Relaxed structures: NiIr2Se4

A uniaxial stress strained NiIr2Se4 along [001]. Positive strain is tensile. The atoms and the rest of the lattice relaxed, so that the only stress is the imposed one.

NiIr2Se4 (C2/m), -0.8% uniaxial strain along [001], relaxed in r2SCAN:
{"group": "C2/m", "cell": {"a": 12.376, "b": 3.744, "c": 6.389, "beta": 120.43}, "sites": [["Ir", "4i", 0.2391, 0.5, 0.727], ["Ni", "2a", 0, 0, 0], ["Se", "4i", 0.1231, 0, 0.4539], ["Se", "4i", 0.1328, 0.5, 0.9745]]}

NiIr2Se4 (C2/m), -0.8% uniaxial strain along [001], relaxed in PBEsol:
{"group": "C2/m", "cell": {"a": 12.015, "b": 3.782, "c": 6.376, "beta": 121.64}, "sites": [["Ir", "4i", 0.2408, 0.5, 0.7296], ["Ni", "2a", 0, 0, 0], ["Se", "4i", 0.1204, 0, 0.4558], ["Se", "4i", 0.1316, 0.5, 0.9717]]}

NiIr2Se4 (C2/m), -1.6% uniaxial strain along [001], relaxed in r2SCAN:
{"group": "C2/m", "cell": {"a": 12.408, "b": 3.755, "c": 6.337, "beta": 120.37}, "sites": [["Ir", "4i", 0.2388, 0.5, 0.7264], ["Ni", "2a", 0, 0, 0], ["Se", "4i", 0.1225, 0, 0.4534], ["Se", "4i", 0.1332, 0.5, 0.9755]]}

NiIr2Se4 (C2/m), -1.6% uniaxial strain along [001], relaxed in PBEsol:
{"group": "C2/m", "cell": {"a": 12.036, "b": 3.792, "c": 6.325, "beta": 121.54}, "sites": [["Ir", "4i", 0.2405, 0.5, 0.729], ["Ni", "2a", 0, 0, 0], ["Se", "4i", 0.1197, 0, 0.4556], ["Se", "4i", 0.1319, 0.5, 0.9728]]}

NiIr2Se4 (C2/m), -2.4% uniaxial strain along [001], relaxed in r2SCAN:
{"group": "C2/m", "cell": {"a": 12.437, "b": 3.765, "c": 6.286, "beta": 120.28}, "sites": [["Ir", "4i", 0.2387, 0.5, 0.7258], ["Ni", "2a", 0, 0, 0], ["Se", "4i", 0.1219, 0, 0.4533], ["Se", "4i", 0.1335, 0.5, 0.9764]]}

NiIr2Se4 (C2/m), -2.4% uniaxial strain along [001], relaxed in PBEsol:
{"group": "C2/m", "cell": {"a": 12.047, "b": 3.802, "c": 6.274, "beta": 121.34}, "sites": [["Ir", "4i", 0.2403, 0.5, 0.7523], ["Ni", "2a", 0, 0, 0], ["Se", "4i", 0.119, 0, 0.7824], ["Se", "4i", 0.1322, 0.5, 0.2904]]}

NiIr2Se4 (C2/m), -2.4% uniaxial strain along [001], other dimensions held, relaxed in r2SCAN:
{"group": "C2/m", "cell": {"a": 12.26, "b": 3.732, "c": 6.286, "beta": 119.76}, "sites": [["Ir", "4i", 0.238, 0.5, 0.7248], ["Ni", "2a", 0, 0, 0], ["Se", "4i", 0.1202, 0, 0.4537], ["Se", "4i", 0.1325, 0.5, 0.9766]]}

NiIr2Se4 (C2/m), -2.4% uniaxial strain along [001], other dimensions held, relaxed in PBEsol:
{"group": "C2/m", "cell": {"a": 11.914, "b": 3.77, "c": 6.274, "beta": 121.07}, "sites": [["Ir", "4i", 0.2391, 0.5, 0.7264], ["Ni", "2a", 0, 0, 0], ["Se", "4i", 0.117, 0, 0.4545], ["Se", "4i", 0.1314, 0.5, 0.9741]]}
